Tetragonal Ca2HfVO6 from first principles

Ca2HfVO6 was derived from Ca2TiMnO6 (P4/mmm; itself made from SrTiO3 by substitution) by replacing Mn by V, then replacing Ti by Hf.

Method
The DFT code relaxed the cell in PBEsol, with the DFT code's soft PAW datasets, plane waves to 420 eV, Gaussian smearing of 0.1 eV. That geometry also served for r2SCAN. A copy was also relaxed with the machine-learned potential PET-OMat-S.

Computing times, on virtual CPUs of a shared Intel Xeon (Granite Rapids) server
Method | k-points | One run
PBEsol | 8×8×4 | 68 s on 1 CPU
r2SCAN | 8×8×4 | 2.3 min on 2 CPUs
HSE06 | 5×5×2 | 4.5 min on 2 CPUs
PET-OMat-S | n/a | under 1 s on 1 CPU
One run is the wall time to compute the 10-atom cell from scratch, at fixed geometry with those k-points, plus any analysis of its bands, orbitals and charges, which differs between methods.

A machine-learned potential finds that this structure, once disturbed, distorts and gains at least 107 meV per atom. The density of states is a broadened average over interpolated bands, and can be 20% or more from the value at the Fermi level itself. PBEsol often misses the gap of magnetic compounds like this one. The spins were started parallel, and another order may lie lower.

Structure
The crystal is tetragonal (P4/mmm). Its primitive cell in extended XYZ format, in Å:
10
Lattice="3.953 0 0 0 3.953 0 0 0 7.7966" pbc="T T T"
O 0 1.977 0
O 1.977 0 0
O 1.977 1.977 5.738
O 0 1.977 3.898
O 1.977 0 3.898
O 1.977 1.977 2.059
Ca 0 0 5.671
Ca 0 0 2.126
Hf 1.977 1.977 0
V 1.977 1.977 3.898

Properties
Method | Formation energy (eV/atom) | Spin moment per atom (μB) | Volume per atom (Å³) | Density of states at E_F (states/eV per atom)
PBEsol | −2.970 | 0.07 | 12.18 | 0.30
PET-OMat-S | n/a | n/a | 12.73 | n/a
r2SCAN | n/a | 0.10 | n/a | 0.19

It has no band gap in PBEsol, and the states at the Fermi level are mainly V d.

Stability
At 0 K, PET-OMat-S finds it unstable, with imaginary vibration at the zone centre (down to 156i cm⁻¹).